Orthorhombic BeCd2HgS4 from first principles

This crystal was derived from BeCd2HgTe4 (Pmm2; itself made from CdTe by substitution) by replacing Te by S.

The geometry is from PBEsol (VASP, 450 eV cutoff) under symmetry constraints. Single-point runs followed with the hybrid HSE06@PBE (GPAW). Values from the machine-learned potential MACE-MPA-0+D3(BJ) follow a separate relaxation.

Computing times, on virtual CPUs of a shared server
Method | k-points | One run
PBEsol (VASP) | 6×3×4 | not given
GLLB-SC (GPAW) | 6×3×4 | 89 s on 2 CPUs
HSE06@PBE (GPAW) | 4×2×3 | 2 min on 2 CPUs
MACE-MPA-0+D3(BJ) | n/a | under 1 s on 1 CPU
One run is the wall time to compute the 8-atom cell from scratch, at fixed geometry with those k-points, plus any analysis of its bands, orbitals and charges, which differs between methods.

Spin-orbit coupling is left out of the properties listed below, though the crystal holds Hg. The formation energy's elemental references include the S8 molecule.

data_BeCd2HgS4
_symmetry_space_group_name_H-M 'Pmm2'
_symmetry_Int_Tables_number 25
_cell_length_a 3.893
_cell_length_b 7.891
_cell_length_c 5.67
_cell_angle_alpha 90
_cell_angle_beta 90
_cell_angle_gamma 90
loop_
_atom_site_label
_atom_site_fract_x
_atom_site_fract_y
_atom_site_fract_z
Be1 0 0 0.0068
Cd1 0.5 0.2255 0.5025
S1 0.5 0 0.817
S2 0 0.2168 0.2219
S3 0.5 0.5 0.7203
Hg1 0 0.5 0.0073

Be has 4 S at 2.10 to 2.22 Å; Cd has 4 S at 2.49 to 2.52 Å; Hg has 4 S at 2.54 Å.

Property | PBEsol | HSE06@PBE | MACE-MPA-0+D3(BJ)
Band gap (eV) | 0.89 | 1.91 | n/a
Formation energy (eV/atom) | −0.575 | n/a | −0.625
Volume per atom (Å³) | 21.77 | n/a | 21.91
Bulk modulus (GPa) | 66 | n/a | 61
Harmonic-mean electron mass (m_e) | 0.142 | n/a | n/a
Shear modulus (GPa) | 22 | n/a | 20

In PBEsol the gap is direct; the valence edge is mainly S p; the conduction edge is mainly S s and Hg s.

At 0 K, PBEsol finds no imaginary vibration at the zone centre.